Relaxed structures: Sr2H3I

In Sr2H3I, one I atom in 4 was replaced by S, Se or Te. All runs used one cell of 24 atoms, in which the atoms and the lattice relaxed.

S substituting for I in Sr2H3I (P-3m1), 1 in 4, spin-polarized, relaxed in PBE (VASP):
{"group": "P-3m1", "cell": {"a": 8.465, "c": 7.434}, "sites": [["H", "1b", 0, 0, 0.5], ["H", "2d", "1/3", "2/3", 0.656], ["H", "3f", 0, 0.5, 0.5], ["H", "6i", 0.1678, 0.3356, 0.3713], ["I", "3e", 0, 0.5, 0], ["S", "1a", 0, 0, 0], ["Sr", "2d", "1/3", "2/3", 0.3325], ["Sr", "6i", 0.1567, 0.3134, 0.7036]]}

Se substituting for I in Sr2H3I (P-3m1), 1 in 4, spin-polarized, relaxed in PBE (VASP):
{"group": "P-3m1", "cell": {"a": 8.476, "c": 7.515}, "sites": [["H", "1b", 0, 0, 0.5], ["H", "2d", "1/3", "2/3", 0.6513], ["H", "3f", 0, 0.5, 0.5], ["H", "6i", 0.168, 0.336, 0.3711], ["I", "3e", 0, 0.5, 0], ["Se", "1a", 0, 0, 0], ["Sr", "2d", "1/3", "2/3", 0.3297], ["Sr", "6i", 0.1588, 0.3176, 0.6993]]}

Te substituting for I in Sr2H3I (P-3m1), 1 in 4, spin-polarized, relaxed in PBE (VASP):
{"group": "P-3m1", "cell": {"a": 8.512, "c": 7.648}, "sites": [["H", "1b", 0, 0, 0.5], ["H", "2d", "1/3", "2/3", 0.3563], ["H", "3f", 0, 0.5, 0.5], ["H", "6i", 0.1684, 0.3367, 0.6296], ["I", "3e", 0, 0.5, 0], ["Sr", "2d", "1/3", "2/3", 0.6752], ["Sr", "6i", 0.1622, 0.3245, 0.3082], ["Te", "1a", 0, 0, 0]]}
